Crystal record: KFeAgF6 (C2)

The starting structure is a calculated one from the Alexandria database (agm005087127).

We optimised the atoms and lattice with plane-wave HSE06 in our DFT code, keeping the symmetry. We then ran the hybrid HSE12 (VASP) on the result. For comparison we relaxed it with r2SCAN (our DFT code) and the machine-learned potential PET-OMat-S.

Computing times, on virtual CPUs of a shared AMD EPYC server
Method | k-points | One run
HSE06 (our DFT code) | 5×5×5 | 1.9 min on 4 CPUs
HSE06 (VASP) | 3×3×3 | not given
r2SCAN (our DFT code) | 5×5×5 | 2.4 min on 1 CPU
r2SCAN (our DFT code, second run) | 5×5×5 | 90 s on 1 CPU
HSE12 (VASP) | 3×3×3 | not given
PET-OMat-S | n/a | under 1 s on 1 CPU
One run is the wall time to compute the 9-atom cell from scratch, at fixed geometry with those k-points, plus any analysis of its bands, orbitals and charges, which differs between methods. Semilocal runs correct the energies, forces and stresses of HSE06 (VASP) for a coarse k-mesh, and a single run's time leaves them out.

HSE12 is a refit of the screened hybrid HSE06, with more exact exchange. Bulk KFeAgF6 was computed with parallel spins. At its relaxed geometry under PBEsol, the lower of two antiparallel starts ends about 20 meV per magnetic atom higher, and no other order was tried.

The crystal is monoclinic (C2). Its primitive cell in POSCAR format:
KFeAgF6
1.0
2.9166 -4.7589 -0.0124
2.9166 4.7589 -0.0124
-0.1891 0 5.5665
F K Fe Ag
6 1 1 1
Direct
0.6332 0.6212 0.6902
0.3788 0.3668 0.3098
0.9311 0.342 0.7184
0.658 0.0689 0.2816
0.3824 0.0343 0.6725
0.9657 0.6176 0.3275
0.001 0.999 0
0.6679 0.3321 0.5
0.3296 0.6704 0.5

K has 6 F at 2.66 to 2.77 Å; Fe has 6 F at 1.87 to 2.00 Å; Ag has 6 F at 2.10 to 2.51 Å.

Property | Method and value
Band gap (eV) | HSE06 gives 2.98, r2SCAN gives 1.04, HSE12 gives 3.68
Formation energy (eV/atom) | HSE06 gives −2.248, r2SCAN gives −2.279
Spin moment per atom (μB) | HSE06 gives 0.44, r2SCAN gives 0.44, HSE12 gives 0.44
Volume per atom (Å³) | HSE06 gives 17.17, r2SCAN gives 16.67, PET-OMat-S gives 17.52
Bulk modulus (GPa) | PET-OMat-S gives 28
Shear modulus (GPa) | PET-OMat-S gives 14

In HSE06 the valence edge is mainly Ag d and F p.

At 0 K, PBEsol in our DFT code finds no imaginary vibration at the zone centre.